Relaxed structures: NbSe2

Sheets with different numbers of (0001) layers were taken from layered NbSe2, stacked as in the bulk. Each sheet stands free in vacuum, and its atoms and in-plane lattice relaxed.

A sheet of NbSe2 (P63/mmc), 4 layers, relaxed in PBE+D3(BJ) (GPAW):
12
Lattice="3.4186 0 0 -1.7093 2.9606 0 0 0 34.6084" pbc="T T F"
Se 0 1.974 6.436
Nb 0 0 8.139
Se 0 1.974 9.806
Se 1.709 0.987 12.568
Nb 0 0 14.248
Se 1.709 0.987 15.925
Se 0 1.974 18.683
Nb 0 0 20.36
Se 0 1.974 22.04
Se 1.709 0.987 24.802
Nb 0 0 26.47
Se 1.709 0.987 28.173
